Relaxed structures: In5AlN6

In In5AlN6, a fraction x of the Al atoms was replaced by Ga. Every composition used one cell of 24 atoms with 2 of these sites, and the atoms and the lattice relaxed.

In5AlN6 (P-4m2), relaxed in SCAN (VASP):
{"group": "P-4m2", "cell": {"a": 3.448, "c": 14.709}, "sites": [["Al", "1c", 0.5, 0.5, 0.5], ["In", "1a", 0, 0, 0], ["In", "2e", 0, 0, 0.3498], ["In", "2f", 0.5, 0.5, 0.175], ["N", "2g", 0, 0.5, 0.0876], ["N", "2g", 0, 0.5, 0.4384], ["N", "2g", 0, 0.5, 0.7377]]}

In10AlGaN12 (I-42m), relaxed in SCAN (VASP):
{"group": "I-42m", "cell": {"a": 4.888, "c": 29.506}, "sites": [["Al", "2b", 0, 0, 0.5], ["Ga", "2a", 0, 0, 0], ["In", "4d", 0, 0.5, 0.25], ["In", "4e", 0, 0, 0.1632], ["In", "4e", 0, 0, 0.3372], ["In", "8h", 0, 0.5, 0.0758], ["N", "8i", 0.2439, 0.2439, 0.4678], ["N", "8i", 0.2492, 0.2492, 0.1194], ["N", "8i", 0.2495, 0.2495, 0.2935]]}

In5GaN6 (P-4m2), relaxed in PBEsol (VASP):
{"group": "P-4m2", "cell": {"a": 3.462, "c": 14.781}, "sites": [["Ga", "1c", 0.5, 0.5, 0.5], ["In", "1a", 0, 0, 0], ["In", "2e", 0, 0, 0.3457], ["In", "2f", 0.5, 0.5, 0.1729], ["N", "2g", 0, 0.5, 0.0864], ["N", "2g", 0, 0.5, 0.4325], ["N", "2g", 0, 0.5, 0.7407]]}

In5GaN6 (P-4m2), relaxed in SCAN (VASP):
{"group": "P-4m2", "cell": {"a": 3.466, "c": 14.794}, "sites": [["Ga", "1c", 0.5, 0.5, 0.5], ["In", "1a", 0, 0, 0], ["In", "2e", 0, 0, 0.345], ["In", "2f", 0.5, 0.5, 0.1725], ["N", "2g", 0, 0.5, 0.0863], ["N", "2g", 0, 0.5, 0.432], ["N", "2g", 0, 0.5, 0.7412]]}
